Relaxed structures: Pb6Cd2TeSSe6

In Pb6Cd2TeSSe6, every Cd atom was replaced by Mg, Zn or Hg. Each began in the structure of Pb6Cd2TeSSe6, and the atoms and the lattice relaxed within its symmetry.

Pb6Cd2TeSSe6 (I4mm), unstable to distortion according to a learned potential, relaxed in r2SCAN (VASP):
{"group": "I4mm", "cell": {"a": 6.138, "c": 24.106}, "sites": [["Cd", "2a", 0, 0, 0.3809], ["Cd", "2a", 0, 0, 0.8701], ["Pb", "2a", 0, 0, 0.1186], ["Pb", "2a", 0, 0, 0.6312], ["Pb", "4b", 0, 0.5, 0.2537], ["Pb", "4b", 0, 0.5, 0.4959], ["S", "2a", 0, 0, 0.7582], ["Se", "2a", 0, 0, 0.4953], ["Se", "2a", 0, 0, 0.9881], ["Se", "4b", 0, 0.5, 0.1252], ["Se", "4b", 0, 0.5, 0.3751], ["Te", "2a", 0, 0, 0.2579]]}

Pb6Mg2TeSSe6 (I4mm), unstable to distortion according to a learned potential, relaxed in PBEsol (GPAW):
{"group": "I4mm", "cell": {"a": 6.031, "c": 23.751}, "sites": [["Mg", "2a", 0, 0, 0.3818], ["Mg", "2a", 0, 0, 0.8694], ["Pb", "2a", 0, 0, 0.1186], ["Pb", "2a", 0, 0, 0.6313], ["Pb", "4b", 0, 0.5, 0.2532], ["Pb", "4b", 0, 0.5, 0.4963], ["S", "2a", 0, 0, 0.7603], ["Se", "2a", 0, 0, 0.4944], ["Se", "2a", 0, 0, 0.9862], ["Se", "4b", 0, 0.5, 0.1252], ["Se", "4b", 0, 0.5, 0.3749], ["Te", "2a", 0, 0, 0.2586]]}

Pb6Zn2TeSSe6 (I4mm), unstable to distortion according to a learned potential, relaxed in PBEsol (GPAW):
{"group": "I4mm", "cell": {"a": 6.021, "c": 23.425}, "sites": [["Pb", "2a", 0, 0, 0.1194], ["Pb", "2a", 0, 0, 0.6307], ["Pb", "4b", 0, 0.5, 0.255], ["Pb", "4b", 0, 0.5, 0.4944], ["S", "2a", 0, 0, 0.7659], ["Se", "2a", 0, 0, 0.4896], ["Se", "2a", 0, 0, 0.9797], ["Se", "4b", 0, 0.5, 0.1252], ["Se", "4b", 0, 0.5, 0.3749], ["Te", "2a", 0, 0, 0.2647], ["Zn", "2a", 0, 0, 0.3818], ["Zn", "2a", 0, 0, 0.8693]]}

Pb6Hg2TeSSe6 (I4mm), unstable to distortion according to a learned potential, relaxed in PBEsol (GPAW):
{"group": "I4mm", "cell": {"a": 6.051, "c": 23.869}, "sites": [["Hg", "2a", 0, 0, 0.3809], ["Hg", "2a", 0, 0, 0.87], ["Pb", "2a", 0, 0, 0.119], ["Pb", "2a", 0, 0, 0.6303], ["Pb", "4b", 0, 0.5, 0.2525], ["Pb", "4b", 0, 0.5, 0.4969], ["S", "2a", 0, 0, 0.753], ["Se", "2a", 0, 0, 0.4982], ["Se", "2a", 0, 0, 0.9927], ["Se", "4b", 0, 0.5, 0.1253], ["Se", "4b", 0, 0.5, 0.375], ["Te", "2a", 0, 0, 0.2566]]}

Pb6Mg2TeSSe6 (I4mm), held on the lattice of Pb6Cd2TeSSe6, relaxed in r2SCAN (VASP):
{"group": "I4mm", "cell": {"a": 6.138, "c": 24.107}, "sites": [["Mg", "2a", 0, 0, 0.3816], ["Mg", "2a", 0, 0, 0.8699], ["Pb", "2a", 0, 0, 0.1184], ["Pb", "2a", 0, 0, 0.6323], ["Pb", "4b", 0, 0.5, 0.2544], ["Pb", "4b", 0, 0.5, 0.4952], ["S", "2a", 0, 0, 0.7623], ["Se", "2a", 0, 0, 0.4919], ["Se", "2a", 0, 0, 0.9851], ["Se", "4b", 0, 0.5, 0.1252], ["Se", "4b", 0, 0.5, 0.375], ["Te", "2a", 0, 0, 0.2594]]}

Pb6Mg2TeSSe6 (I4mm), held on the lattice of Pb6Cd2TeSSe6, relaxed in PBEsol (GPAW):
{"group": "I4mm", "cell": {"a": 6.051, "c": 23.783}, "sites": [["Mg", "2a", 0, 0, 0.3818], ["Mg", "2a", 0, 0, 0.8694], ["Pb", "2a", 0, 0, 0.1186], ["Pb", "2a", 0, 0, 0.6314], ["Pb", "4b", 0, 0.5, 0.2533], ["Pb", "4b", 0, 0.5, 0.4962], ["S", "2a", 0, 0, 0.7603], ["Se", "2a", 0, 0, 0.4943], ["Se", "2a", 0, 0, 0.9862], ["Se", "4b", 0, 0.5, 0.1252], ["Se", "4b", 0, 0.5, 0.375], ["Te", "2a", 0, 0, 0.2586]]}
